Relaxed structures: Fe4NiGa2

Biaxial strain was applied to Fe4NiGa2 in the (0001) plane. Positive strain is tensile. Indices refer to the conventional cell of the ordered crystal (R-3m). The atoms and the rest of the lattice relaxed, so that the only stress is the imposed one.

Fe4NiGa2 (R-3m), -1.5% biaxial strain in the (0001) plane, spin-polarized, relaxed in PBEsol (GPAW):
{"group": "R-3m", "cell": {"a": 3.946, "c": 17.712}, "sites": [["Fe", "6c", 0, 0, 0.1418], ["Fe", "6c", 0, 0, 0.4328], ["Ga", "6c", 0, 0, 0.2826], ["Ni", "3a", 0, 0, 0]]}

Fe4NiGa2 (R-3m), -1.5% biaxial strain in the (0001) plane, spin-polarized, relaxed in r2SCAN (VASP):
{"group": "R-3m", "cell": {"a": 3.994, "c": 17.851}, "sites": [["Fe", "6c", 0, 0, 0.1396], ["Fe", "6c", 0, 0, 0.4329], ["Ga", "6c", 0, 0, 0.2817], ["Ni", "3a", 0, 0, 0]]}

Fe4NiGa2 (R-3m), -0.75% biaxial strain in the (0001) plane, spin-polarized, relaxed in PBEsol (GPAW):
{"group": "R-3m", "cell": {"a": 3.976, "c": 17.624}, "sites": [["Fe", "6c", 0, 0, 0.1418], ["Fe", "6c", 0, 0, 0.4327], ["Ga", "6c", 0, 0, 0.2826], ["Ni", "3a", 0, 0, 0]]}

Fe4NiGa2 (R-3m), -0.75% biaxial strain in the (0001) plane, spin-polarized, relaxed in r2SCAN (VASP):
{"group": "R-3m", "cell": {"a": 4.025, "c": 17.765}, "sites": [["Fe", "6c", 0, 0, 0.1395], ["Fe", "6c", 0, 0, 0.4329], ["Ga", "6c", 0, 0, 0.2817], ["Ni", "3a", 0, 0, 0]]}

Fe4NiGa2 (R-3m), +0.75% biaxial strain in the (0001) plane, spin-polarized, relaxed in PBEsol (GPAW):
{"group": "R-3m", "cell": {"a": 4.036, "c": 17.472}, "sites": [["Fe", "6c", 0, 0, 0.1417], ["Fe", "6c", 0, 0, 0.4326], ["Ga", "6c", 0, 0, 0.2825], ["Ni", "3a", 0, 0, 0]]}

Fe4NiGa2 (R-3m), +0.75% biaxial strain in the (0001) plane, spin-polarized, relaxed in r2SCAN (VASP):
{"group": "R-3m", "cell": {"a": 4.086, "c": 17.617}, "sites": [["Fe", "6c", 0, 0, 0.1393], ["Fe", "6c", 0, 0, 0.4328], ["Ga", "6c", 0, 0, 0.2815], ["Ni", "3a", 0, 0, 0]]}

Fe4NiGa2 (R-3m), +1.5% biaxial strain in the (0001) plane, spin-polarized, relaxed in PBEsol (GPAW):
{"group": "R-3m", "cell": {"a": 4.066, "c": 17.407}, "sites": [["Fe", "6c", 0, 0, 0.1416], ["Fe", "6c", 0, 0, 0.4325], ["Ga", "6c", 0, 0, 0.2825], ["Ni", "3a", 0, 0, 0]]}

Fe4NiGa2 (R-3m), +1.5% biaxial strain in the (0001) plane, spin-polarized, relaxed in r2SCAN (VASP):
{"group": "R-3m", "cell": {"a": 4.116, "c": 17.551}, "sites": [["Fe", "6c", 0, 0, 0.1392], ["Fe", "6c", 0, 0, 0.4327], ["Ga", "6c", 0, 0, 0.2815], ["Ni", "3a", 0, 0, 0]]}

Fe4NiGa2 (R-3m), +1.5% biaxial strain in the (0001) plane, other dimensions held, spin-polarized, relaxed in PBEsol (GPAW):
{"group": "R-3m", "cell": {"a": 4.066, "c": 17.544}, "sites": [["Fe", "6c", 0, 0, 0.1416], ["Fe", "6c", 0, 0, 0.4327], ["Ga", "6c", 0, 0, 0.2823], ["Ni", "3a", 0, 0, 0]]}

Fe4NiGa2 (R-3m), +1.5% biaxial strain in the (0001) plane, other dimensions held, spin-polarized, relaxed in r2SCAN (VASP):
{"group": "R-3m", "cell": {"a": 4.116, "c": 17.688}, "sites": [["Fe", "6c", 0, 0, 0.1391], ["Fe", "6c", 0, 0, 0.433], ["Ga", "6c", 0, 0, 0.2814], ["Ni", "3a", 0, 0, 0]]}
